Hexagonal PdPtGe from first principles

The starting structure is a calculated one from the Alexandria database (agm002068454).

Method
r2SCAN: meta-GGA DFT (our DFT code), gave the structure
HSE06: hybrid DFT (our DFT code), relaxed for itself

Computing times, on virtual CPUs of a shared AMD EPYC server
Method | k-points | One run
r2SCAN (our DFT code) | 11×11×6 | 73 s on 1 CPU
r2SCAN+D3(BJ)-ATM (our DFT code) | 11×11×6 | 34 s on 1 CPU
MS1 (VASP) | 11×11×6 | not given
HSE06 (our DFT code) | 9×9×5 | 50 s on 6 CPUs
HISS (our DFT code) | 9×9×5 | 58 s on 6 CPUs
PBEsol+DMFT (w2dynamics) | 14×14×8 | not given
One run is the wall time to compute the 6-atom cell from scratch, at fixed geometry with those k-points, plus any analysis of its bands, orbitals and charges, which differs between methods. DMFT's k-points and times are for primitive cells, which can have fewer atoms, and one run covers its bands and all the iterations of its loop.

The plasma energy is the unscreened one, from the bands' slopes on the Fermi surface, which was sampled on a fine grid of its own, and not on the k-mesh. It is not the plasmon's energy, which is shifted by transitions between bands. Among metals that have been measured, Drude fits to optical data mostly come within 10% of such values for simple and noble metals. They are up to about 40% lower for transition metals and their compounds, and lower still for strongly correlated ones. The mean over directions is a root mean square. Spin-orbit coupling can matter with Pt: in tests on metals with 5d elements, it lowered the plasma energy by 5% typically and 17% at most. The resistivity is only the part that phonons cause in a perfect, ordered crystal, by the Boltzmann equation with harmonic phonons and no thermal expansion. In tests, half of 74 compounds measured 1.1 to 2 times r2SCAN's value, or 1.2 to 2.1 times PBEsol's, in part from their defects. A quarter measured more, carbides often several times as much, and a few about a third less than was computed. Spin-orbit coupling is left out, and can matter with Pt: in tests with Ta, W, Re, Ir and Pt, leaving it out put the resistivity 4 to 36% low. The mean over directions is the inverse of the mean conductivity, and is near a polycrystal's value. HSE06 tends to make a metal's bands too wide and its moments too large, so a GGA is often nearer to measurement.

Structure
The crystal is hexagonal (P63mc). Its primitive cell in JSON:
{"lattice_angstrom": [[4.0899, 0.0, 0.0], [-2.0449, 3.5419, 0.0], [0.0, 0.0, 6.6199]], "species": ["Ge", "Ge", "Pd", "Pd", "Pt", "Pt"], "fractional": [[0.3333, 0.6667, 0.8539], [0.6667, 0.3333, 0.3539], [0.0, 0.0, 0.9989], [0.0, 0.0, 0.4989], [0.3333, 0.6667, 0.2371], [0.6667, 0.3333, 0.7371]]}

Properties
Method | Formation energy (eV/atom) | Volume per atom (Å³) | Resistivity from phonons at 300 K (mean over directions), in μΩ cm | Drude plasma energy (mean over directions), in eV
r2SCAN | −0.480 | 15.98 | 7.30 | 6.40
HSE06 | −0.622 | 15.80 | n/a | n/a

It has no band gap in r2SCAN. It has none in HSE06 or HISS either. Dynamical mean-field theory (PBEsol+DMFT in w2dynamics; U = 5.1 eV and J = 0.7 eV on Pd d) describes the paramagnet at 600 K. Such results depend on U and J. The paramagnet is a Fermi liquid. It has a mass enhancement of 1.0 and no large unscreened d moment.

Stability
At 0 K, r2SCAN finds no imaginary vibration in a supercell of 192 atoms.